Relaxed structures: GeSi3O8

In GeSi3O8, every Si atom was replaced by Ti, Sn or Hf. Each began in the structure of GeSi3O8, and the atoms and the lattice relaxed within its symmetry.

GeSi3O8 (C2), relaxed in PBE:
{"group": "C2", "cell": {"a": 7.198, "b": 7.194, "c": 7.101, "beta": 90.29}, "sites": [["Ge", "2b", 0, 0.6999, 0.5], ["O", "4c", 0.0557, 0.8314, 0.3], ["O", "4c", 0.0773, 0.1761, 0.1732], ["O", "4c", 0.1643, 0.4354, 0.921], ["O", "4c", 0.1885, 0.5557, 0.5598], ["Si", "2a", 0, 0.3022, 0], ["Si", "4c", 0.1988, 0.0003, 0.2477]]}

GeTi3O8 (C2), relaxed in PBE:
{"group": "C2", "cell": {"a": 8.304, "b": 8.306, "c": 8.303, "beta": 90.01}, "sites": [["Ge", "2b", 0, 0.2495, 0.5], ["O", "4c", 0.1189, 0.3719, 0.3754], ["O", "4c", 0.1233, 0.8761, 0.8702], ["O", "4c", 0.1261, 0.1269, 0.6173], ["O", "4c", 0.1277, 0.6251, 0.1254], ["Ti", "2a", 0, 0.7506, 0], ["Ti", "4c", 0.2494, 0.5, 0.2566]]}

GeSn3O8 (P-4m2), relaxed in PBE:
{"group": "P-4m2", "cell": {"a": 3.989, "c": 10.096}, "sites": [["Ge", "1d", 0, 0, 0.5], ["O", "2e", 0, 0, 0.3144], ["O", "2f", 0.5, 0.5, 0.2087], ["O", "2g", 0, 0.5, 0.0524], ["O", "2g", 0, 0.5, 0.4677], ["Sn", "1b", 0.5, 0.5, 0], ["Sn", "2g", 0, 0.5, 0.2621]]}

GeHf3O8 (C2), relaxed in PBE:
{"group": "C2", "cell": {"a": 8.769, "b": 8.769, "c": 8.774, "beta": 90.01}, "sites": [["Ge", "2b", 0, 0.7491, 0.5], ["Hf", "2a", 0, 0.2509, 0], ["Hf", "4c", 0.2492, 0, 0.2674], ["O", "4c", 0.1171, 0.8666, 0.3873], ["O", "4c", 0.1178, 0.6317, 0.612], ["O", "4c", 0.1245, 0.125, 0.1341], ["O", "4c", 0.1273, 0.3768, 0.8686]]}
